Relaxed structures: Ta2AlC

In Ta2AlC, every Ta atom was replaced by Hf or W. Each began in the structure of Ta2AlC, and the atoms and the lattice relaxed within its symmetry.

Ta2AlC (P63/mmc), relaxed in r2SCAN (our DFT code):
{"group": "P6_3/mmc", "cell": {"a": 3.075, "c": 13.93}, "sites": [["Al", "2c", "1/3", "2/3", 0.25], ["C", "2a", 0, 0, 0], ["Ta", "4f", "1/3", "2/3", 0.5904]]}

Ta2AlC (P63/mmc), relaxed in optB86b-vdW (VASP):
{"group": "P6_3/mmc", "cell": {"a": 3.084, "c": 13.91}, "sites": [["Al", "2c", "1/3", "2/3", 0.25], ["C", "2a", 0, 0, 0], ["Ta", "4f", "1/3", "2/3", 0.5905]]}

Ta2AlC (P63/mmc), relaxed in N12 (VASP):
{"group": "P6_3/mmc", "cell": {"a": 3.06, "c": 13.806}, "sites": [["Al", "2c", "1/3", "2/3", 0.25], ["C", "2a", 0, 0, 0], ["Ta", "4f", "1/3", "2/3", 0.589]]}

Ta2AlC (P63/mmc), relaxed in r2SCAN+SOC (our DFT code):
{"group": "P6_3/mmc", "cell": {"a": 3.072, "c": 13.93}, "sites": [["Al", "2c", "1/3", "2/3", 0.25], ["C", "2a", 0, 0, 0], ["Ta", "4f", "1/3", "2/3", 0.5905]]}

Ta2AlC (P63/mmc), relaxed in HSE06 (our DFT code):
{"group": "P6_3/mmc", "cell": {"a": 3.077, "c": 13.886}, "sites": [["Al", "2c", "1/3", "2/3", 0.25], ["C", "2a", 0, 0, 0], ["Ta", "4f", "1/3", "2/3", 0.5895]]}

Ta2AlC (P63/mmc), relaxed in optB88-vdW (CP2K):
{"group": "P6_3/mmc", "cell": {"a": 3.093, "c": 13.912}, "sites": [["Al", "2c", "1/3", "2/3", 0.25], ["C", "2a", 0, 0, 0], ["Ta", "4f", "1/3", "2/3", 0.5901]]}

Hf2AlC (P63/mmc), relaxed in PBEsol (our DFT code):
{"group": "P6_3/mmc", "cell": {"a": 3.244, "c": 14.287}, "sites": [["Al", "2c", "1/3", "2/3", 0.25], ["C", "2a", 0, 0, 0], ["Hf", "4f", "1/3", "2/3", 0.5868]]}

Hf2AlC (P63/mmc), relaxed in optB86b-vdW (VASP):
{"group": "P6_3/mmc", "cell": {"a": 3.261, "c": 14.328}, "sites": [["Al", "2c", "1/3", "2/3", 0.25], ["C", "2a", 0, 0, 0], ["Hf", "4f", "1/3", "2/3", 0.587]]}

Hf2AlC (P63/mmc), relaxed in N12 (VASP):
{"group": "P6_3/mmc", "cell": {"a": 3.228, "c": 14.268}, "sites": [["Al", "2c", "1/3", "2/3", 0.25], ["C", "2a", 0, 0, 0], ["Hf", "4f", "1/3", "2/3", 0.5857]]}

Hf2AlC (P63/mmc), relaxed in r2SCAN+SOC (our DFT code):
{"group": "P6_3/mmc", "cell": {"a": 3.26, "c": 14.328}, "sites": [["Al", "2c", "1/3", "2/3", 0.25], ["C", "2a", 0, 0, 0], ["Hf", "4f", "1/3", "2/3", 0.5871]]}

Hf2AlC (P63/mmc), relaxed in HSE06 (our DFT code):
{"group": "P6_3/mmc", "cell": {"a": 3.269, "c": 14.366}, "sites": [["Al", "2c", "1/3", "2/3", 0.25], ["C", "2a", 0, 0, 0], ["Hf", "4f", "1/3", "2/3", 0.5865]]}

Hf2AlC (P63/mmc), relaxed in optB88-vdW (CP2K):
{"group": "P6_3/mmc", "cell": {"a": 3.268, "c": 14.315}, "sites": [["Al", "2c", "1/3", "2/3", 0.25], ["C", "2a", 0, 0, 0], ["Hf", "4f", "1/3", "2/3", 0.5868]]}

W2AlC (P63/mmc), relaxed in optB86b-vdW (VASP):
{"group": "P6_3/mmc", "cell": {"a": 2.988, "c": 13.695}, "sites": [["Al", "2c", "1/3", "2/3", 0.25], ["C", "2a", 0, 0, 0], ["W", "4f", "1/3", "2/3", 0.5914]]}

W2AlC (P63/mmc), relaxed in N12 (VASP):
{"group": "P6_3/mmc", "cell": {"a": 2.988, "c": 13.458}, "sites": [["Al", "2c", "1/3", "2/3", 0.25], ["C", "2a", 0, 0, 0], ["W", "4f", "1/3", "2/3", 0.5895]]}

W2AlC (P63/mmc), relaxed in r2SCAN+SOC (our DFT code):
{"group": "P6_3/mmc", "cell": {"a": 2.93, "c": 14.035}, "sites": [["Al", "2c", "1/3", "2/3", 0.25], ["C", "2a", 0, 0, 0], ["W", "4f", "1/3", "2/3", 0.5932]]}

W2AlC (P63/mmc), relaxed in optB88-vdW (CP2K):
{"group": "P6_3/mmc", "cell": {"a": 2.995, "c": 13.731}, "sites": [["Al", "2c", "1/3", "2/3", 0.25], ["C", "2a", 0, 0, 0], ["W", "4f", "1/3", "2/3", 0.5911]]}

Hf2AlC (P63/mmc), held on the lattice of Ta2AlC, relaxed in r2SCAN (our DFT code):
{"group": "P6_3/mmc", "cell": {"a": 3.075, "c": 13.931}, "sites": [["Al", "2c", "1/3", "2/3", 0.25], ["C", "2a", 0, 0, 0], ["Hf", "4f", "1/3", "2/3", 0.5908]]}

Hf2AlC (P63/mmc), held on the lattice of Ta2AlC, relaxed in PBEsol (our DFT code):
{"group": "P6_3/mmc", "cell": {"a": 3.067, "c": 13.856}, "sites": [["Al", "2c", "1/3", "2/3", 0.25], ["C", "2a", 0, 0, 0], ["Hf", "4f", "1/3", "2/3", 0.5907]]}

Hf2AlC (P63/mmc), held on the lattice of Ta2AlC, relaxed in optB86b-vdW (VASP):
{"group": "P6_3/mmc", "cell": {"a": 3.084, "c": 13.909}, "sites": [["Al", "2c", "1/3", "2/3", 0.25], ["C", "2a", 0, 0, 0], ["Hf", "4f", "1/3", "2/3", 0.5909]]}

Hf2AlC (P63/mmc), held on the lattice of Ta2AlC, relaxed in N12 (VASP):
{"group": "P6_3/mmc", "cell": {"a": 3.06, "c": 13.806}, "sites": [["Al", "2c", "1/3", "2/3", 0.25], ["C", "2a", 0, 0, 0], ["Hf", "4f", "1/3", "2/3", 0.5894]]}

Hf2AlC (P63/mmc), held on the lattice of Ta2AlC, relaxed in r2SCAN+SOC (our DFT code):
{"group": "P6_3/mmc", "cell": {"a": 3.072, "c": 13.93}, "sites": [["Al", "2c", "1/3", "2/3", 0.25], ["C", "2a", 0, 0, 0], ["Hf", "4f", "1/3", "2/3", 0.5908]]}

Hf2AlC (P63/mmc), held on the lattice of Ta2AlC, relaxed in HSE06 (our DFT code):
{"group": "P6_3/mmc", "cell": {"a": 3.076, "c": 13.886}, "sites": [["Al", "2c", "1/3", "2/3", 0.25], ["C", "2a", 0, 0, 0], ["Hf", "4f", "1/3", "2/3", 0.5906]]}

Hf2AlC (P63/mmc), held on the lattice of Ta2AlC, relaxed in optB88-vdW (CP2K):
{"group": "P6_3/mmc", "cell": {"a": 3.093, "c": 13.912}, "sites": [["Al", "2c", "1/3", "2/3", 0.25], ["C", "2a", 0, 0, 0], ["Hf", "4f", "1/3", "2/3", 0.5905]]}
